Relaxed structures: Nb2O5

Films of Nb2O5 with (100) faces were cut to different thicknesses. Each has the bulk's composition, and bare surfaces. The in-plane lattice was held at the bulk's, and all atoms relaxed.

The (100) surface of Nb2O5 (C2/m), 12.9 Å film, relaxed in PBE (GPAW):
14
Lattice="4.0354 0 0 0 3.8346 0 0 0 24.2127" pbc="T T F"
O 0.086 0 6.589
O 2.11 1.917 6.687
Nb 3.868 1.917 6.995
O 3.959 1.917 8.879
Nb 0.183 1.917 10.767
O 1.941 1.917 10.78
O 3.946 0 11.268
O 3.899 1.917 12.944
O 1.868 0 13.433
Nb 3.625 0 13.446
O 3.885 0 15.334
Nb 3.976 0 17.218
O 1.699 0 17.526
O 3.723 1.917 17.624

The (100) surface of Nb2O5 (C2/m), 19.4 Å film, relaxed in PBE (GPAW):
21
Lattice="4.0354 0 0 0 3.8346 0 0 0 30.6649" pbc="T T F"
O 0.075 0 6.586
O 2.099 1.917 6.689
Nb 3.858 1.917 6.994
O 3.951 1.917 8.878
Nb 0.174 1.917 10.765
O 1.932 1.917 10.781
O 3.936 0 11.264
O 3.889 1.917 12.948
O 1.857 0 13.429
Nb 3.614 0 13.445
O 3.884 0 15.332
Nb 0.119 0 17.22
O 1.877 0 17.235
O 3.88 1.917 17.717
O 3.832 0 19.401
O 1.801 1.917 19.884
Nb 3.559 1.917 19.899
O 3.818 1.917 21.787
Nb 3.911 1.917 23.671
O 1.634 1.917 23.976
O 3.659 0 24.079
